Relaxed structures: TaPt5

Films of TaPt5 with (010) faces were cut to different thicknesses. Each has the bulk's composition, and bare surfaces. The in-plane lattice was held at the bulk's, and all atoms relaxed.

TaPt5 (Cmmm), relaxed in r2SCAN:
{"group": "Cmmm", "cell": {"a": 3.932, "b": 11.834, "c": 4.01}, "sites": [["Pt", "2c", 0, 0.5, 0.5], ["Pt", "4i", 0, 0.3416, 0], ["Pt", "4j", 0, 0.1645, 0.5], ["Ta", "2a", 0, 0, 0]]}

TaPt5 (Cmmm), relaxed in PBEsol:
{"group": "Cmmm", "cell": {"a": 3.913, "b": 11.789, "c": 3.98}, "sites": [["Pt", "2c", 0, 0.5, 0.5], ["Pt", "4i", 0, 0.3408, 0], ["Pt", "4j", 0, 0.1648, 0.5], ["Ta", "2a", 0, 0, 0]]}

The (010) surface of TaPt5 (Cmmm), 5.9 Å film, relaxed in r2SCAN:
6
Lattice="4.0098 0 0 0 3.932 0 0 0 16.8859" pbc="T T F"
Pt 0 0 6.589
Pt 2.005 1.966 6.584
Pt 2.005 0 8.443
Ta 0 1.966 8.443
Pt 0 0 10.296
Pt 2.005 1.966 10.302

The (010) surface of TaPt5 (Cmmm), 5.9 Å film, relaxed in PBEsol:
6
Lattice="3.9797 0 0 0 3.9129 0 0 0 16.8859" pbc="T T F"
Pt 0 0 6.589
Pt 1.99 1.956 6.586
Pt 1.99 0 8.443
Ta 0 1.956 8.443
Pt 0 0 10.297
Pt 1.99 1.956 10.3

The (010) surface of TaPt5 (Cmmm), 11.8 Å film, relaxed in r2SCAN:
12
Lattice="4.0098 0 0 0 3.932 0 0 0 22.7796" pbc="T T F"
Pt 0 0 6.581
Pt 2.005 1.966 6.589
Pt 2.005 0 8.449
Ta 0 1.966 8.404
Pt 0 0 10.304
Pt 2.005 1.966 10.389
Pt 2.005 0 12.391
Pt 0 1.966 12.475
Pt 2.005 1.966 14.331
Ta 0 0 14.376
Pt 2.005 0 16.191
Pt 0 1.966 16.199

The (010) surface of TaPt5 (Cmmm), 11.8 Å film, relaxed in PBEsol:
12
Lattice="3.9797 0 0 0 3.9129 0 0 0 22.7796" pbc="T T F"
Pt 0 0 6.592
Pt 1.99 1.956 6.602
Ta 0 1.956 8.415
Pt 1.99 0 8.459
Pt 0 0 10.319
Pt 1.99 1.956 10.394
Pt 1.99 0 12.386
Pt 0 1.956 12.461
Pt 1.99 1.956 14.32
Ta 0 0 14.364
Pt 1.99 0 16.178
Pt 0 1.956 16.188

The (010) surface of TaPt5 (Cmmm), 17.7 Å film, relaxed in r2SCAN:
18
Lattice="4.0098 0 0 0 3.932 0 0 0 28.6734" pbc="T T F"
Pt 0 0 6.568
Pt 2.005 1.966 6.576
Pt 2.005 0 8.436
Ta 0 1.966 8.392
Pt 0 0 10.291
Pt 2.005 1.966 10.38
Pt 2.005 0 12.394
Pt 0 1.966 12.462
Ta 0 0 14.337
Pt 2.005 1.966 14.337
Pt 0 1.966 16.211
Pt 2.005 0 16.279
Pt 2.005 1.966 18.293
Pt 0 0 18.382
Pt 2.005 0 20.237
Ta 0 1.966 20.281
Pt 0 0 22.105
Pt 2.005 1.966 22.098

The (010) surface of TaPt5 (Cmmm), 17.7 Å film, relaxed in PBEsol:
18
Lattice="3.9797 0 0 0 3.9129 0 0 0 28.6734" pbc="T T F"
Pt 0 0 6.592
Pt 1.99 1.956 6.601
Ta 0 1.956 8.415
Pt 1.99 0 8.459
Pt 0 0 10.318
Pt 1.99 1.956 10.397
Pt 1.99 0 12.398
Pt 0 1.956 12.459
Ta 0 0 14.337
Pt 1.99 1.956 14.337
Pt 0 1.956 16.215
Pt 1.99 0 16.276
Pt 1.99 1.956 18.277
Pt 0 0 18.355
Pt 1.99 0 20.214
Ta 0 1.956 20.258
Pt 0 0 22.082
Pt 1.99 1.956 22.073
